Relaxed structures: MgIn2

Films of MgIn2 with (001) faces were cut to different thicknesses. Each has the bulk's composition, and bare surfaces. The in-plane lattice was held at the bulk's, and all atoms relaxed.

MgIn2 (C2/c), relaxed in r2SCAN:
{"group": "C2/c", "cell": {"a": 6.448, "b": 6.468, "c": 14.005, "beta": 101.78}, "sites": [["In", "8f", 0.0878, 0.3747, 0.4224], ["In", "8f", 0.2499, 0.3752, 0.7503], ["Mg", "8f", 0.0831, 0.1251, 0.9134]]}

The (001) surface of MgIn2 (C2/c), 6.9 Å film, relaxed in r2SCAN:
6
Lattice="4.5663 -0.0026 0 -0.012 4.5662 0 0 0 17.7035" pbc="T T F"
In 4.402 3.262 6.444
Mg 2.124 0.98 6.691
In 4.406 0.978 8.852
In 2.117 3.262 8.852
Mg 2.123 0.978 11.013
In 4.399 3.26 11.26

The (001) surface of MgIn2 (C2/c), 6.9 Å film, relaxed in PBEsol:
6
Lattice="4.5367 0 0 -0.0093 4.5367 0 0 0 17.7035" pbc="T T F"
In 4.374 3.243 6.482
Mg 2.11 0.974 6.668
In 4.379 0.974 8.852
In 2.106 3.242 8.852
Mg 2.11 0.974 11.036
In 4.373 3.242 11.222

The (001) surface of MgIn2 (C2/c), 13.7 Å film, relaxed in r2SCAN:
12
Lattice="4.5663 -0.0026 0 -0.012 4.5662 0 0 0 24.5565" pbc="T T F"
In 4.363 3.215 6.391
Mg 2.083 0.933 6.67
In 4.362 0.93 8.846
In 2.073 3.214 8.862
Mg 2.071 0.929 11.089
In 4.348 3.21 11.205
In 4.348 0.926 13.351
Mg 2.06 3.21 13.468
In 2.058 0.925 15.694
In 4.335 3.207 15.71
Mg 2.047 3.206 17.886
In 4.334 0.922 18.166

The (001) surface of MgIn2 (C2/c), 13.7 Å film, relaxed in PBEsol:
12
Lattice="4.5367 0 0 -0.0093 4.5367 0 0 0 24.5565" pbc="T T F"
In 4.352 3.211 6.444
Mg 2.082 0.94 6.654
In 4.342 0.935 8.863
In 2.068 3.203 8.884
Mg 2.061 0.927 11.097
In 4.325 3.193 11.199
In 4.318 0.921 13.357
Mg 2.046 3.188 13.459
In 2.038 0.911 15.672
In 4.301 3.18 15.693
Mg 2.024 3.174 17.903
In 4.291 0.904 18.112

The (001) surface of MgIn2 (C2/c), 20.6 Å film, relaxed in r2SCAN:
18
Lattice="4.5663 -0.0026 0 -0.012 4.5662 0 0 0 31.4094" pbc="T T F"
In 4.307 3.17 6.451
Mg 2.03 0.889 6.693
In 4.312 0.886 8.866
In 2.023 3.17 8.863
Mg 2.025 0.883 11.098
In 4.303 3.164 11.231
In 4.305 0.879 13.358
Mg 2.016 3.163 13.463
In 2.015 0.874 15.714
In 4.293 3.157 15.695
Mg 2.004 3.151 17.946
In 4.293 0.867 18.051
In 2.008 0.865 20.178
Mg 4.284 3.147 20.312
In 4.286 0.86 22.544
In 1.997 3.144 22.546
Mg 4.279 3.141 24.717
In 2.002 0.86 24.958

The (001) surface of MgIn2 (C2/c), 20.6 Å film, relaxed in PBEsol:
18
Lattice="4.5367 0 0 -0.0093 4.5367 0 0 0 31.4094" pbc="T T F"
In 4.295 3.165 6.505
Mg 2.032 0.897 6.69
In 4.298 0.894 8.894
In 2.025 3.163 8.892
Mg 2.021 0.887 11.122
In 4.285 3.154 11.24
In 4.28 0.881 13.376
Mg 2.008 3.149 13.47
In 2.001 0.871 15.715
In 4.266 3.14 15.695
Mg 1.988 3.128 17.939
In 4.26 0.861 18.034
In 1.988 0.851 20.169
Mg 4.25 3.12 20.287
In 4.247 0.844 22.516
In 1.974 3.112 22.517
Mg 4.24 3.109 24.72
In 1.976 0.842 24.904
